Relaxed structures: AgAl

In AgAl, every Ag atom was replaced by Cu, Ru or Ir. Each began in the structure of AgAl, and the atoms and the lattice relaxed within its symmetry.

AgAl (Pm), relaxed in r2SCAN (our DFT code):
{"group": "Pm", "cell": {"a": 6.786, "b": 2.889, "c": 7.09, "beta": 109.13}, "sites": [["Ag", "1a", 0.4672, 0, 0.4876], ["Ag", "1a", 0.7378, 0, 0.2558], ["Ag", "1a", 0.9974, 0, 0.0006], ["Ag", "1b", 0.5988, 0.5, 0.8679], ["Al", "1a", 0.233, 0, 0.7479], ["Al", "1b", 0.1005, 0.5, 0.3766], ["Al", "1b", 0.3655, 0.5, 0.1203], ["Al", "1b", 0.8529, 0.5, 0.6298]]}

AgAl (Pm), relaxed in PBEsol (our DFT code):
{"group": "Pm", "cell": {"a": 6.723, "b": 2.897, "c": 7.053, "beta": 109.59}, "sites": [["Ag", "1a", 0.467, 0, 0.4893], ["Ag", "1a", 0.7376, 0, 0.2549], ["Ag", "1a", 0.998, 0, 0.9991], ["Ag", "1b", 0.5998, 0.5, 0.8697], ["Al", "1a", 0.2349, 0, 0.7487], ["Al", "1b", 0.0988, 0.5, 0.373], ["Al", "1b", 0.3676, 0.5, 0.1238], ["Al", "1b", 0.8494, 0.5, 0.628]]}

AgAl (Pm), relaxed in N12 (VASP):
{"group": "Pm", "cell": {"a": 6.864, "b": 2.864, "c": 7.08, "beta": 109.27}, "sites": [["Ag", "1a", 0.4682, 0, 0.4858], ["Ag", "1a", 0.7377, 0, 0.2556], ["Ag", "1a", 0.9946, 0, 0.0012], ["Ag", "1b", 0.601, 0.5, 0.8672], ["Al", "1a", 0.2331, 0, 0.7481], ["Al", "1b", 0.1016, 0.5, 0.3815], ["Al", "1b", 0.3638, 0.5, 0.1162], ["Al", "1b", 0.8532, 0.5, 0.631]]}

AgAl (Pm), relaxed in LDA (VASP):
{"group": "Pm", "cell": {"a": 6.624, "b": 2.887, "c": 6.988, "beta": 109.6}, "sites": [["Ag", "1a", 0.4672, 0, 0.4904], ["Ag", "1a", 0.7375, 0, 0.2544], ["Ag", "1a", 0.9977, 0, 0.9983], ["Ag", "1b", 0.6002, 0.5, 0.8703], ["Al", "1a", 0.2357, 0, 0.7497], ["Al", "1b", 0.0983, 0.5, 0.3711], ["Al", "1b", 0.3681, 0.5, 0.1251], ["Al", "1b", 0.8485, 0.5, 0.6273]]}

AgAl (Pm), relaxed in r2SCAN+SOC (our DFT code):
{"group": "Pm", "cell": {"a": 6.775, "b": 2.889, "c": 7.094, "beta": 109.12}, "sites": [["Ag", "1a", 0.4671, 0, 0.4878], ["Ag", "1a", 0.7377, 0, 0.2558], ["Ag", "1a", 0.9975, 0, 0.0006], ["Ag", "1b", 0.5988, 0.5, 0.868], ["Al", "1a", 0.2331, 0, 0.748], ["Al", "1b", 0.1004, 0.5, 0.3762], ["Al", "1b", 0.3655, 0.5, 0.1205], ["Al", "1b", 0.8529, 0.5, 0.6298]]}

AgAl (Pm), relaxed in rMS-RPBEl (VASP):
{"group": "Pm", "cell": {"a": 6.729, "b": 2.939, "c": 7.104, "beta": 109.74}, "sites": [["Ag", "1a", 0.0001, 0, 0.9987], ["Ag", "1a", 0.4651, 0, 0.4889], ["Ag", "1a", 0.7384, 0, 0.2569], ["Ag", "1b", 0.5987, 0.5, 0.8702], ["Al", "1a", 0.2349, 0, 0.749], ["Al", "1b", 0.098, 0.5, 0.3703], ["Al", "1b", 0.3689, 0.5, 0.1249], ["Al", "1b", 0.849, 0.5, 0.6276]]}

AgAl (Pm), relaxed in HSE06 (our DFT code):
{"group": "Pm", "cell": {"a": 6.766, "b": 2.97, "c": 7.05, "beta": 109.35}, "sites": [["Ag", "1a", 0.465, 0, 0.4869], ["Ag", "1a", 0.7376, 0, 0.2545], ["Ag", "1a", 0.9989, 0, 0.0011], ["Ag", "1b", 0.5993, 0.5, 0.8665], ["Al", "1a", 0.2329, 0, 0.7491], ["Al", "1b", 0.098, 0.5, 0.3772], ["Al", "1b", 0.3682, 0.5, 0.1214], ["Al", "1b", 0.8533, 0.5, 0.6298]]}

CuAl (Pm), relaxed in r2SCAN (our DFT code):
{"group": "Pm", "cell": {"a": 6.356, "b": 2.76, "c": 6.543, "beta": 112.71}, "sites": [["Al", "1a", 0.2479, 0, 0.7547], ["Al", "1b", 0.088, 0.5, 0.3518], ["Al", "1b", 0.3765, 0.5, 0.1431], ["Al", "1b", 0.8324, 0.5, 0.6171], ["Cu", "1a", 0.4673, 0, 0.503], ["Cu", "1a", 0.7325, 0, 0.2471], ["Cu", "1a", 0.9926, 0, 0.988], ["Cu", "1b", 0.616, 0.5, 0.8817]]}

CuAl (Pm), relaxed in PBEsol (our DFT code):
{"group": "Pm", "cell": {"a": 6.348, "b": 2.761, "c": 6.529, "beta": 112.54}, "sites": [["Al", "1a", 0.2491, 0, 0.7553], ["Al", "1b", 0.0869, 0.5, 0.3509], ["Al", "1b", 0.3773, 0.5, 0.1442], ["Al", "1b", 0.8315, 0.5, 0.6169], ["Cu", "1a", 0.4673, 0, 0.5036], ["Cu", "1a", 0.7322, 0, 0.2462], ["Cu", "1a", 0.9921, 0, 0.9873], ["Cu", "1b", 0.6167, 0.5, 0.8821]]}

CuAl (Pm), relaxed in LDA (VASP):
{"group": "Pm", "cell": {"a": 6.296, "b": 2.741, "c": 6.474, "beta": 112.84}, "sites": [["Al", "1a", 0.2502, 0, 0.7558], ["Al", "1b", 0.0857, 0.5, 0.3495], ["Al", "1b", 0.3779, 0.5, 0.1456], ["Al", "1b", 0.8304, 0.5, 0.6164], ["Cu", "1a", 0.4667, 0, 0.5046], ["Cu", "1a", 0.7318, 0, 0.2454], ["Cu", "1a", 0.9922, 0, 0.9863], ["Cu", "1b", 0.6182, 0.5, 0.8829]]}

CuAl (Pm), relaxed in r2SCAN+SOC (our DFT code):
{"group": "Pm", "cell": {"a": 6.35, "b": 2.759, "c": 6.542, "beta": 112.55}, "sites": [["Al", "1a", 0.2478, 0, 0.7547], ["Al", "1b", 0.0882, 0.5, 0.352], ["Al", "1b", 0.3765, 0.5, 0.1427], ["Al", "1b", 0.8326, 0.5, 0.6174], ["Cu", "1a", 0.4674, 0, 0.5026], ["Cu", "1a", 0.7326, 0, 0.2473], ["Cu", "1a", 0.9924, 0, 0.9882], ["Cu", "1b", 0.6157, 0.5, 0.8816]]}

CuAl (Pm), relaxed in HSE06 (our DFT code):
{"group": "Pm", "cell": {"a": 6.339, "b": 2.817, "c": 6.556, "beta": 111.33}, "sites": [["Al", "1a", 0.2465, 0, 0.7542], ["Al", "1b", 0.089, 0.5, 0.3556], ["Al", "1b", 0.3764, 0.5, 0.1369], ["Al", "1b", 0.8361, 0.5, 0.6213], ["Cu", "1a", 0.469, 0, 0.4981], ["Cu", "1a", 0.7333, 0, 0.2496], ["Cu", "1a", 0.9905, 0, 0.991], ["Cu", "1b", 0.6122, 0.5, 0.8797]]}

RuAl (Pm), relaxed in r2SCAN (our DFT code):
{"group": "Pm", "cell": {"a": 6.19, "b": 3.003, "c": 6.569, "beta": 116.35}, "sites": [["Al", "1a", 0.2691, 0, 0.4902], ["Al", "1b", 0.3784, 0.5, 0.1956], ["Al", "1b", 0.6741, 0.5, 0.7712], ["Al", "1b", 0.8603, 0.5, 0.247], ["Ru", "1a", 0.0197, 0, 0.0122], ["Ru", "1a", 0.5001, 0, 0.9648], ["Ru", "1a", 0.7039, 0, 0.4834], ["Ru", "1b", 0.108, 0.5, 0.7022]]}

RuAl (Pm), relaxed in PBEsol (our DFT code):
{"group": "Pm", "cell": {"a": 6.195, "b": 2.987, "c": 6.557, "beta": 116.3}, "sites": [["Al", "1a", 0.2702, 0, 0.4921], ["Al", "1b", 0.3784, 0.5, 0.1951], ["Al", "1b", 0.6759, 0.5, 0.7714], ["Al", "1b", 0.8599, 0.5, 0.2475], ["Ru", "1a", 0.0205, 0, 0.0118], ["Ru", "1a", 0.4991, 0, 0.9628], ["Ru", "1a", 0.7035, 0, 0.4824], ["Ru", "1b", 0.1059, 0.5, 0.7035]]}

RuAl (Pm), relaxed in LDA (VASP):
{"group": "Pm", "cell": {"a": 6.161, "b": 2.971, "c": 6.52, "beta": 116.28}, "sites": [["Al", "1a", 0.2702, 0, 0.4921], ["Al", "1b", 0.3784, 0.5, 0.1951], ["Al", "1b", 0.6761, 0.5, 0.7716], ["Al", "1b", 0.86, 0.5, 0.2476], ["Ru", "1a", 0.0207, 0, 0.0118], ["Ru", "1a", 0.4987, 0, 0.9625], ["Ru", "1a", 0.7037, 0, 0.4825], ["Ru", "1b", 0.1056, 0.5, 0.7035]]}

RuAl (Pm), relaxed in r2SCAN+SOC (our DFT code):
{"group": "Pm", "cell": {"a": 6.189, "b": 3.003, "c": 6.57, "beta": 116.33}, "sites": [["Al", "1a", 0.2691, 0, 0.4902], ["Al", "1b", 0.3784, 0.5, 0.1957], ["Al", "1b", 0.674, 0.5, 0.7711], ["Al", "1b", 0.8602, 0.5, 0.2469], ["Ru", "1a", 0.0197, 0, 0.0122], ["Ru", "1a", 0.5001, 0, 0.9648], ["Ru", "1a", 0.7039, 0, 0.4833], ["Ru", "1b", 0.108, 0.5, 0.7024]]}

RuAl (Pm), relaxed in HSE06 (our DFT code):
{"group": "Pm", "cell": {"a": 6.164, "b": 3.011, "c": 6.53, "beta": 116.62}, "sites": [["Al", "1a", 0.267, 0, 0.4907], ["Al", "1b", 0.377, 0.5, 0.191], ["Al", "1b", 0.6793, 0.5, 0.7735], ["Al", "1b", 0.8609, 0.5, 0.2477], ["Ru", "1a", 0.0187, 0, 0.018], ["Ru", "1a", 0.5002, 0, 0.9629], ["Ru", "1a", 0.7014, 0, 0.4839], ["Ru", "1b", 0.1089, 0.5, 0.6989]]}

IrAl (Pm), relaxed in r2SCAN (our DFT code):
{"group": "Pm", "cell": {"a": 6.59, "b": 2.857, "c": 6.826, "beta": 117.7}, "sites": [["Al", "1a", 0.2743, 0, 0.5003], ["Al", "1b", 0.3678, 0.5, 0.1567], ["Al", "1b", 0.7249, 0.5, 0.7845], ["Al", "1b", 0.8431, 0.5, 0.2597], ["Ir", "1a", 0.028, 0, 0.0797], ["Ir", "1a", 0.5041, 0, 0.9292], ["Ir", "1a", 0.6731, 0, 0.4668], ["Ir", "1b", 0.0983, 0.5, 0.6898]]}

IrAl (Pm), relaxed in PBEsol (our DFT code):
{"group": "Pm", "cell": {"a": 6.581, "b": 2.845, "c": 6.82, "beta": 117.62}, "sites": [["Al", "1a", 0.2746, 0, 0.5007], ["Al", "1b", 0.3677, 0.5, 0.156], ["Al", "1b", 0.7256, 0.5, 0.7837], ["Al", "1b", 0.8435, 0.5, 0.2602], ["Ir", "1a", 0.028, 0, 0.0791], ["Ir", "1a", 0.5033, 0, 0.9277], ["Ir", "1a", 0.6733, 0, 0.4656], ["Ir", "1b", 0.0976, 0.5, 0.6935]]}

IrAl (Pm), relaxed in LDA (VASP):
{"group": "Pm", "cell": {"a": 6.554, "b": 2.837, "c": 6.784, "beta": 117.54}, "sites": [["Al", "1a", 0.2745, 0, 0.5013], ["Al", "1b", 0.367, 0.5, 0.1544], ["Al", "1b", 0.7272, 0.5, 0.7839], ["Al", "1b", 0.8434, 0.5, 0.2609], ["Ir", "1a", 0.0283, 0, 0.08], ["Ir", "1a", 0.5046, 0, 0.9278], ["Ir", "1a", 0.6713, 0, 0.4645], ["Ir", "1b", 0.0972, 0.5, 0.6939]]}

IrAl (Pm), relaxed in r2SCAN+SOC (our DFT code):
{"group": "Pm", "cell": {"a": 6.59, "b": 2.852, "c": 6.838, "beta": 117.73}, "sites": [["Al", "1a", 0.2748, 0, 0.4995], ["Al", "1b", 0.3682, 0.5, 0.158], ["Al", "1b", 0.7238, 0.5, 0.7842], ["Al", "1b", 0.8431, 0.5, 0.2593], ["Ir", "1a", 0.0274, 0, 0.0789], ["Ir", "1a", 0.5032, 0, 0.9296], ["Ir", "1a", 0.6743, 0, 0.4675], ["Ir", "1b", 0.0987, 0.5, 0.6896]]}

IrAl (Pm), relaxed in rMS-RPBEl (VASP):
{"group": "Pm", "cell": {"a": 6.603, "b": 2.849, "c": 6.859, "beta": 117.82}, "sites": [["Al", "1a", 0.2749, 0, 0.5007], ["Al", "1b", 0.3676, 0.5, 0.1555], ["Al", "1b", 0.725, 0.5, 0.7833], ["Al", "1b", 0.8427, 0.5, 0.2595], ["Ir", "1a", 0.0275, 0, 0.0793], ["Ir", "1a", 0.5026, 0, 0.9272], ["Ir", "1a", 0.6754, 0, 0.4662], ["Ir", "1b", 0.0977, 0.5, 0.6949]]}

IrAl (Pm), relaxed in HSE06 (our DFT code):
{"group": "Pm", "cell": {"a": 6.585, "b": 2.849, "c": 6.799, "beta": 117.75}, "sites": [["Al", "1a", 0.2745, 0, 0.5006], ["Al", "1b", 0.3664, 0.5, 0.1568], ["Al", "1b", 0.7246, 0.5, 0.7835], ["Al", "1b", 0.844, 0.5, 0.2599], ["Ir", "1a", 0.0267, 0, 0.0791], ["Ir", "1a", 0.5039, 0, 0.9294], ["Ir", "1a", 0.6744, 0, 0.466], ["Ir", "1b", 0.099, 0.5, 0.6912]]}

IrAl (Pm), held on the lattice of AgAl, relaxed in r2SCAN (our DFT code):
{"group": "Pm", "cell": {"a": 6.787, "b": 2.888, "c": 7.092, "beta": 109.14}, "sites": [["Al", "1a", 0.3036, 0, 0.7859], ["Al", "1b", 0.0681, 0.5, 0.3043], ["Al", "1b", 0.3858, 0.5, 0.1537], ["Al", "1b", 0.7812, 0.5, 0.6181], ["Ir", "1a", 0.029, 0, 0.9498], ["Ir", "1a", 0.4093, 0, 0.4747], ["Ir", "1a", 0.746, 0, 0.2761], ["Ir", "1b", 0.63, 0.5, 0.9238]]}

IrAl (Pm), held on the lattice of AgAl, relaxed in PBEsol (our DFT code):
{"group": "Pm", "cell": {"a": 6.724, "b": 2.896, "c": 7.052, "beta": 109.58}, "sites": [["Al", "1a", 0.2945, 0, 0.782], ["Al", "1b", 0.0722, 0.5, 0.3097], ["Al", "1b", 0.3873, 0.5, 0.154], ["Al", "1b", 0.7855, 0.5, 0.617], ["Ir", "1a", 0.0219, 0, 0.9529], ["Ir", "1a", 0.4167, 0, 0.48], ["Ir", "1a", 0.7472, 0, 0.2722], ["Ir", "1b", 0.6277, 0.5, 0.9186]]}

IrAl (Pm), held on the lattice of AgAl, relaxed in LDA (VASP):
{"group": "Pm", "cell": {"a": 6.621, "b": 2.886, "c": 6.992, "beta": 109.6}, "sites": [["Al", "1a", 0.2922, 0, 0.781], ["Al", "1b", 0.0734, 0.5, 0.311], ["Al", "1b", 0.3871, 0.5, 0.1527], ["Al", "1b", 0.7872, 0.5, 0.617], ["Ir", "1a", 0.0205, 0, 0.9539], ["Ir", "1a", 0.4178, 0, 0.481], ["Ir", "1a", 0.7481, 0, 0.2734], ["Ir", "1b", 0.6268, 0.5, 0.9166]]}

IrAl (Pm), held on the lattice of AgAl, relaxed in r2SCAN+SOC (our DFT code):
{"group": "Pm", "cell": {"a": 6.775, "b": 2.889, "c": 7.094, "beta": 109.12}, "sites": [["Al", "1a", 0.3035, 0, 0.7855], ["Al", "1b", 0.0685, 0.5, 0.3058], ["Al", "1b", 0.3852, 0.5, 0.1531], ["Al", "1b", 0.7813, 0.5, 0.617], ["Ir", "1a", 0.0265, 0, 0.9487], ["Ir", "1a", 0.4102, 0, 0.4747], ["Ir", "1a", 0.7456, 0, 0.2772], ["Ir", "1b", 0.6323, 0.5, 0.9246]]}

IrAl (Pm), held on the lattice of AgAl, relaxed in HSE06 (our DFT code):
{"group": "Pm", "cell": {"a": 6.766, "b": 2.97, "c": 7.05, "beta": 109.35}, "sites": [["Al", "1a", 0.3014, 0, 0.7841], ["Al", "1b", 0.0678, 0.5, 0.3062], ["Al", "1b", 0.3853, 0.5, 0.1516], ["Al", "1b", 0.7836, 0.5, 0.6215], ["Ir", "1a", 0.036, 0, 0.9612], ["Ir", "1a", 0.4095, 0, 0.4712], ["Ir", "1a", 0.7441, 0, 0.2685], ["Ir", "1b", 0.6253, 0.5, 0.9223]]}
